Relaxed structures: NaNiO2

Films of NaNiO2 with (100) faces were cut to different thicknesses. Each has the bulk's composition, and bare surfaces. The in-plane lattice was held at the bulk's, and all atoms relaxed.

The (100) surface of NaNiO2 (C2/m), 7.5 Å film, spin-polarized, relaxed in r2SCAN (VASP) (doubtful: the cell's symmetry or starting geometry may have kept it from a lower structure):
12
Lattice="2.8285 0 0 0 5.5386 0 0 0 20.1602" pbc="T T F"
O 0 4.353 6.443
Ni 1.414 5.08 7.328
Na 0 2.357 7.397
O 0 0.298 8.259
O 1.414 2.978 9.089
Na 1.414 0.852 10.08
Ni 0 3.622 10.08
O 1.414 4.265 11.072
O 0 1.407 11.902
Ni 1.414 2.163 12.833
Na 0 4.886 12.764
O 0 2.89 13.717

The (100) surface of NaNiO2 (C2/m), 10.1 Å film, spin-polarized, relaxed in r2SCAN (VASP):
16
Lattice="2.8285 0 0 0 5.5386 0 0 0 22.6744" pbc="T T F"
O 0 3.864 6.637
Na 0 1.812 7.459
Ni 1.414 4.458 7.657
O 0 5.307 8.631
O 1.414 2.942 9.031
Na 1.414 0.838 10.065
Ni 0 3.616 10.107
O 1.414 4.302 11.171
O 0 1.983 11.503
Ni 1.414 2.669 12.567
Na 0 5.447 12.609
O 0 3.343 13.644
O 1.414 0.978 14.044
Ni 0 1.827 15.017
Na 1.414 4.473 15.215
O 1.414 2.421 16.038

The (100) surface of NaNiO2 (C2/m), 10.1 Å film, spin-polarized, relaxed in PBEsol (VASP):
16
Lattice="2.8397 0 0 0 5.5144 0 0 0 22.6744" pbc="T T F"
O 0 3.971 6.607
Na 0 1.87 7.399
Ni 1.42 4.54 7.61
O 0 5.332 8.587
O 1.42 2.971 9.02
Na 1.42 0.865 10.058
Ni 0 3.617 10.085
O 1.42 4.277 11.138
O 0 1.98 11.537
Ni 1.42 2.641 12.59
Na 0 5.392 12.616
O 0 3.287 13.655
O 1.42 0.926 14.087
Ni 0 1.717 15.065
Na 1.42 4.388 15.276
O 1.42 2.287 16.068
